Relaxed structures: YNbO4

A uniaxial stress strained YNbO4 along [100]. Positive strain is tensile. Indices refer to the conventional cell of the ordered crystal (C2/c). The atoms and the rest of the lattice relaxed, so that the only stress is the imposed one.

YNbO4 (C2/c), -0.8% uniaxial strain along [100], relaxed in PBEsol (Quantum ESPRESSO):
{"group": "C2/c", "cell": {"a": 6.94, "b": 10.924, "c": 5.046, "beta": 130.87}, "sites": [["Nb", "4e", 0, 0.3966, 0.25], ["O", "8f", 0.1576, 0.2895, 0.1588], ["O", "8f", 0.2458, 0.4686, 0.7104], ["Y", "4e", 0, 0.1296, 0.75]]}

YNbO4 (C2/c), -1.6% uniaxial strain along [100], relaxed in PBEsol (Quantum ESPRESSO):
{"group": "C2/c", "cell": {"a": 6.884, "b": 10.94, "c": 5.035, "beta": 130.47}, "sites": [["Nb", "4e", 0, 0.3981, 0.25], ["O", "8f", 0.1563, 0.2896, 0.1574], ["O", "8f", 0.2455, 0.4686, 0.7122], ["Y", "4e", 0, 0.1299, 0.75]]}

YNbO4 (C2/c), -2.4% uniaxial strain along [100], relaxed in PBEsol (Quantum ESPRESSO):
{"group": "C2/c", "cell": {"a": 6.828, "b": 10.956, "c": 5.026, "beta": 130.09}, "sites": [["Nb", "4e", 0, 0.3994, 0.25], ["O", "8f", 0.155, 0.2898, 0.1559], ["O", "8f", 0.2454, 0.4685, 0.7137], ["Y", "4e", 0, 0.1302, 0.75]]}

YNbO4 (C2/c), -2.4% uniaxial strain along [100], other dimensions held, relaxed in PBEsol (Quantum ESPRESSO):
{"group": "C2/c", "cell": {"a": 6.828, "b": 10.908, "c": 5.005, "beta": 130.59}, "sites": [["Nb", "4e", 0, 0.398, 0.25], ["O", "8f", 0.1572, 0.2886, 0.1587], ["O", "8f", 0.2459, 0.4691, 0.7143], ["Y", "4e", 0, 0.1301, 0.75]]}
